Crystal record: Nb4VRu (P4/mmm)

The starting structure is a calculated one from the Alexandria database (agm005906026).

r2SCAN: meta-GGA DFT (our DFT code), gave the structure
PBEsol: plane-wave DFT (our DFT code), relaxed for itself

Computing times, on virtual CPUs of a shared AMD EPYC server
Method | k-points | One run
r2SCAN (our DFT code) | 11×11×4 | 36 s on 1 CPU
PBEsol (our DFT code) | 11×11×4 | 24 s on 1 CPU
r2SCAN+SOC (VASP) | 11×11×4 | not given
SCAN (VASP) | 11×11×4 | not given
HSE06 (our DFT code) | 9×9×3 | 82 s on 2 CPUs
HSE12s (our DFT code) | 9×9×3 | 60 s on 2 CPUs
One run is the wall time to compute the 6-atom cell from scratch, at fixed geometry with those k-points, plus any analysis of its bands, orbitals and charges, which differs between methods.

The plasma energy is the unscreened one, from the bands' slopes on the Fermi surface, which was sampled on a fine grid of its own, and not on the k-mesh. It is not the plasmon's energy, which is shifted by transitions between bands. Among metals that have been measured, Drude fits to optical data mostly come within 10% of such values for simple and noble metals. They are up to about 40% lower for transition metals and their compounds, and lower still for strongly correlated ones. The mean over directions is a root mean square. The product ρλ of resistivity and mean free path follows from the Fermi surface alone, which was sampled on a fine grid of its own, and not on the k-mesh. It assumes one mean free path λ for all electrons, and gives neither ρ nor λ by itself. The smaller it is, the less resistivity a thin film's or wire's surfaces add. As a guide to real films it is rough: among metals that have been measured, fits to resistivity against thickness match it for some, and are larger for most, at times tenfold. The mean over directions is a harmonic one, and can be far from the value in any one direction: here the values in the basal plane and along c differ by a factor of up to 2.0.

The crystal is tetragonal (P4/mmm). Its primitive cell in POSCAR format:
Nb4VRu
1.0
3.1992 0 0
0 3.1992 0
0 0 9.6572
V Nb Ru
1 4 1
Direct
0 0 0
0 0 0.3366
0 0 0.6634
0.5 0.5 0.16
0.5 0.5 0.84
0.5 0.5 0.5

Formation energy (eV/atom): r2SCAN gives −0.137, PBEsol gives −0.109
Volume per atom (Å³): r2SCAN gives 16.47, PBEsol gives 16.07
Drude plasma energy (mean over directions), in eV: r2SCAN gives 6.00, PBEsol gives 6.15
Resistivity times mean free path, ρλ (mean over directions), in 10⁻¹⁶ Ω m²: r2SCAN gives 7.7, PBEsol gives 7.5

It has no band gap in r2SCAN, and the states at the Fermi level are mainly Nb d and V d. It has none in HSE06 or HSE12s either.

At 0 K, PBEsol finds no imaginary vibration in a supercell of 192 atoms, though the machine-learned potential SevenNet-0 finds it unstable, with imaginary vibration at the zone centre (down to 101i cm⁻¹).